Sr4ZrO6 (R-3c)

This crystal was modelled from Ba4HfO6 (R-3c) by replacing Hf by Zr, then replacing Ba by Sr.

Quantum ESPRESSO relaxed the cell in PBEsol, with GBRV 1.5 ultrasoft PBEsol pseudopotentials, cutoffs of 40 Ry for the orbitals and 320 Ry for the density, and Gaussian smearing of 0.02 eV. A copy was also relaxed with the machine-learned potential SevenNet-l3i5.

Computing times, on virtual CPUs of a shared server
Method | k-points | One run
PBEsol (Quantum ESPRESSO) | 3×3×3 | 2.2 min on 4 CPUs
SevenNet-l3i5 | n/a | 1 s on 1 CPU
One run is the wall time to compute the 22-atom cell from scratch, at fixed geometry with those k-points, plus any analysis of its bands, orbitals and charges, which differs between methods.

The crystal is trigonal, R-3c (No. 167, hexagonal axes), with a = 9.872 Å, c = 12.061 Å. Its sites are O 36f (0.1851, 0.1580, 0.1027); Sr 18e (0, 0.6428, 1/4), 6a (0, 0, 1/4); Zr 6b (0, 0, 0). Zr has 6 O at 2.11 Å.

Property | PBEsol | SevenNet-l3i5
Band gap (eV) | 3.61 | n/a
Formation energy (eV/atom) | −3.032 | −2.898
Volume per atom (Å³) | 15.42 | 16.28
Bulk modulus (GPa) | n/a | 85

In PBEsol the gap is nearly direct; the valence edge is mainly O p; the conduction edge is mainly Sr d and Zr d.

At 0 K, SevenNet-l3i5 finds no imaginary vibration at the zone centre.